Relaxed structures: Rb2InBiI6

In Rb2InBiI6, every I atom was replaced by Cl or Br. Each began in the structure of Rb2InBiI6, and the atoms and the lattice relaxed within its symmetry.

Rb2InBiI6 (Fm-3m), unstable to distortion according to a learned potential, relaxed in WC (Quantum ESPRESSO):
{"group": "Fm-3m", "cell": {"a": 12.364}, "sites": [["Bi", "4a", 0, 0, 0], ["I", "24e", 0, 0, 0.2472], ["In", "4b", 0, 0, 0.5], ["Rb", "8c", 0.25, 0.25, 0.25]]}

Rb2InBiCl6 (Fm-3m), unstable to distortion according to a learned potential, relaxed in HSE06 (VASP):
{"group": "Fm-3m", "cell": {"a": 11.358}, "sites": [["Bi", "4a", 0, 0, 0], ["Cl", "24e", 0, 0, 0.238], ["In", "4b", 0, 0, 0.5], ["Rb", "8c", 0.25, 0.25, 0.25]]}

Rb2InBiCl6 (Fm-3m), unstable to distortion according to a learned potential, relaxed in PBEsol (GPAW):
{"group": "Fm-3m", "cell": {"a": 11.122}, "sites": [["Bi", "4a", 0, 0, 0], ["Cl", "24e", 0, 0, 0.2426], ["In", "4b", 0, 0, 0.5], ["Rb", "8c", 0.25, 0.25, 0.25]]}

Rb2InBiCl6 (Fm-3m), unstable to distortion according to a learned potential, relaxed in r2SCAN (VASP):
{"group": "Fm-3m", "cell": {"a": 11.255}, "sites": [["Bi", "4a", 0, 0, 0], ["Cl", "24e", 0, 0, 0.2406], ["In", "4b", 0, 0, 0.5], ["Rb", "8c", 0.25, 0.25, 0.25]]}

Rb2InBiCl6 (Fm-3m), unstable to distortion according to a learned potential, relaxed in WC (Quantum ESPRESSO):
{"group": "Fm-3m", "cell": {"a": 11.162}, "sites": [["Bi", "4a", 0, 0, 0], ["Cl", "24e", 0, 0, 0.2421], ["In", "4b", 0, 0, 0.5], ["Rb", "8c", 0.25, 0.25, 0.25]]}

Rb2InBiCl6 (Fm-3m), unstable to distortion according to a learned potential, relaxed in LDA (SIESTA):
{"group": "Fm-3m", "cell": {"a": 10.952}, "sites": [["Bi", "4a", 0, 0, 0], ["Cl", "24e", 0, 0, 0.2459], ["In", "4b", 0, 0, 0.5], ["Rb", "8c", 0.25, 0.25, 0.25]]}

Rb2InBiBr6 (Fm-3m), unstable to distortion according to a learned potential, relaxed in PBEsol (GPAW):
{"group": "Fm-3m", "cell": {"a": 11.615}, "sites": [["Bi", "4a", 0, 0, 0], ["Br", "24e", 0, 0, 0.2452], ["In", "4b", 0, 0, 0.5], ["Rb", "8c", 0.25, 0.25, 0.25]]}

Rb2InBiBr6 (Fm-3m), unstable to distortion according to a learned potential, relaxed in r2SCAN (VASP):
{"group": "Fm-3m", "cell": {"a": 11.758}, "sites": [["Bi", "4a", 0, 0, 0], ["Br", "24e", 0, 0, 0.2433], ["In", "4b", 0, 0, 0.5], ["Rb", "8c", 0.25, 0.25, 0.25]]}

Rb2InBiBr6 (Fm-3m), unstable to distortion according to a learned potential, relaxed in WC (Quantum ESPRESSO):
{"group": "Fm-3m", "cell": {"a": 11.639}, "sites": [["Bi", "4a", 0, 0, 0], ["Br", "24e", 0, 0, 0.2449], ["In", "4b", 0, 0, 0.5], ["Rb", "8c", 0.25, 0.25, 0.25]]}

Rb2InBiBr6 (Fm-3m), unstable to distortion according to a learned potential, relaxed in LDA (SIESTA):
{"group": "Fm-3m", "cell": {"a": 11.413}, "sites": [["Bi", "4a", 0, 0, 0], ["Br", "24e", 0, 0, 0.2484], ["In", "4b", 0, 0, 0.5], ["Rb", "8c", 0.25, 0.25, 0.25]]}

Rb2InBiBr6 (Fm-3m), held on the lattice of Rb2InBiI6, relaxed in HSE06 (VASP):
{"group": "Fm-3m", "cell": {"a": 12.596}, "sites": [["Bi", "4a", 0, 0, 0], ["Br", "24e", 0, 0, 0.2306], ["In", "4b", 0, 0, 0.5], ["Rb", "8c", 0.25, 0.25, 0.25]]}

Rb2InBiBr6 (Fm-3m), held on the lattice of Rb2InBiI6, relaxed in PBEsol (GPAW):
{"group": "Fm-3m", "cell": {"a": 12.345}, "sites": [["Bi", "4a", 0, 0, 0], ["Br", "24e", 0, 0, 0.2352], ["In", "4b", 0, 0, 0.5], ["Rb", "8c", 0.25, 0.25, 0.25]]}

Rb2InBiBr6 (Fm-3m), held on the lattice of Rb2InBiI6, relaxed in r2SCAN (VASP):
{"group": "Fm-3m", "cell": {"a": 12.536}, "sites": [["Bi", "4a", 0, 0, 0], ["Br", "24e", 0, 0, 0.2327], ["In", "4b", 0, 0, 0.5], ["Rb", "8c", 0.25, 0.25, 0.25]]}

Rb2InBiBr6 (Fm-3m), held on the lattice of Rb2InBiI6, relaxed in WC (Quantum ESPRESSO):
{"group": "Fm-3m", "cell": {"a": 12.364}, "sites": [["Bi", "4a", 0, 0, 0], ["Br", "24e", 0, 0, 0.235], ["In", "4b", 0, 0, 0.5], ["Rb", "8c", 0.25, 0.25, 0.25]]}

Rb2InBiBr6 (Fm-3m), held on the lattice of Rb2InBiI6, relaxed in LDA (SIESTA):
{"group": "Fm-3m", "cell": {"a": 12.147}, "sites": [["Bi", "4a", 0, 0, 0], ["Br", "24e", 0, 0, 0.239], ["In", "4b", 0, 0, 0.5], ["Rb", "8c", 0.25, 0.25, 0.25]]}
